Computed properties of CaLa2Cu2O6 (I4/mmm)

CaLa2Cu2O6 was derived from SrLa2Cu2O6 (I4/mmm) by replacing Sr by Ca.

How was it computed?
The geometry is from PBEsol (Quantum ESPRESSO, 45 Ry cutoff) under symmetry constraints. Values from the machine-learned potential SevenNet-0 follow a separate relaxation.

Computing times, on virtual CPUs of a shared server
Method | k-points | One run
PBEsol (Quantum ESPRESSO) | 8×8×8 | 3.8 min on 8 CPUs
revTPSS (VASP) | 8×8×8 | not given
SevenNet-0 | n/a | under 1 s on 1 CPU
One run is the wall time to compute the 11-atom cell from scratch, at fixed geometry with those k-points, plus any analysis of its bands, orbitals and charges, which differs between methods.

The density of states is a broadened average over interpolated bands, and can be 20% or more from the value at the Fermi level itself.

Where are the atoms?
The crystal is tetragonal (I4/mmm). Its primitive cell in POSCAR format:
CaLa2Cu2O6
1.0
0 0 3.7914
-3.7914 0 0
1.8957 -9.5839 1.8957
O Cu Ca La
6 2 1 2
Direct
0.9179 0.5821 0.1643
0.4179 0.0821 0.1643
0.0821 0.4179 0.8357
0.5821 0.9179 0.8357
0.7046 0.2954 0.5908
0.2954 0.7046 0.4092
0.58 0.42 0.84
0.42 0.58 0.16
0 0 0
0.8253 0.1747 0.3495
0.1747 0.8253 0.6505

What is known of its stability?
At 0 K, SevenNet-0 finds it unstable, with imaginary vibration in a supercell of 44 atoms (down to 95i cm⁻¹).

What does the calculation predict?
Property | Method and value
Formation energy (eV/atom) | PBEsol gives −2.377, SevenNet-0 gives −2.332
Volume per atom (Å³) | PBEsol gives 12.52, SevenNet-0 gives 13.07
Bulk modulus (GPa) | SevenNet-0 gives 127
Density of states within 0.4 eV of E_F (states/eV per atom) | PBEsol gives 0.15

It has no band gap in PBEsol, and the states at the Fermi level are mainly Cu d and O p.